Ti5Ru4Rh (P4/mmm)

The starting structure is a calculated one from the Alexandria database (agm003638389).

The geometry is from r2SCAN (our DFT code, 500 eV cutoff) under symmetry constraints. Single-point runs followed with the hybrid HSE06 (our DFT code). Values from PBEsol (our DFT code) and the machine-learned potential PET-OMAD-S follow a separate relaxation.

Computing times, on virtual CPUs of a shared AMD EPYC server
Method | k-points | One run
r2SCAN (our DFT code) | 10×10×2 | 46 s on 1 CPU
r2SCAN (VASP) | 10×10×2 | not given
PBEsol (our DFT code) | 10×10×2 | 33 s on 1 CPU
r2SCAN+SOC (our DFT code) | 10×10×2 | 57 s on 2 CPUs
HSE06 (our DFT code) | 10×10×2 | 83 s on 6 CPUs
PET-OMAD-S | n/a | under 1 s on 1 CPU
One run is the wall time to compute the 10-atom cell from scratch, at fixed geometry with those k-points, plus any analysis of its bands, orbitals and charges, which differs between methods.

HSE06 tends to make a metal's bands too wide and its moments too large, so a GGA is often nearer to measurement. The density of states is a broadened average over interpolated bands, and can be 20% or more from the value at the Fermi level itself.

The crystal is tetragonal (P4/mmm). Its primitive cell in POSCAR format:
Ti5Ru4Rh
1.0
3.0749 0 0
0 3.0749 0
0 0 15.2946
Ti Ru Rh
5 4 1
Direct
0 0 0
0 0 0.1993
0 0 0.8007
0 0 0.3982
0 0 0.6018
0.5 0.5 0.1002
0.5 0.5 0.8998
0.5 0.5 0.3009
0.5 0.5 0.6991
0.5 0.5 0.5

Formation energy (eV/atom): r2SCAN gives −0.842, PBEsol gives −0.759, PET-OMAD-S gives −0.752
Volume per atom (Å³): r2SCAN gives 14.46, PBEsol gives 14.18, PET-OMAD-S gives 14.18
Bulk modulus (GPa): PBEsol gives 230, PET-OMAD-S gives 203
Density of states at E_F (states/eV per atom): r2SCAN gives 0.39, HSE06 gives 0.30, PBEsol gives 0.40
Shear modulus (GPa): PBEsol gives 104, PET-OMAD-S gives 92
Debye temperature from elasticity (K): PBEsol gives 475, PET-OMAD-S gives 445
Highest phonon at Γ (cm⁻¹): PBEsol gives 361, PET-OMAD-S gives 367

It has no band gap in r2SCAN. It has none in HSE06 either.

At 0 K, PBEsol finds no imaginary vibration at the zone centre.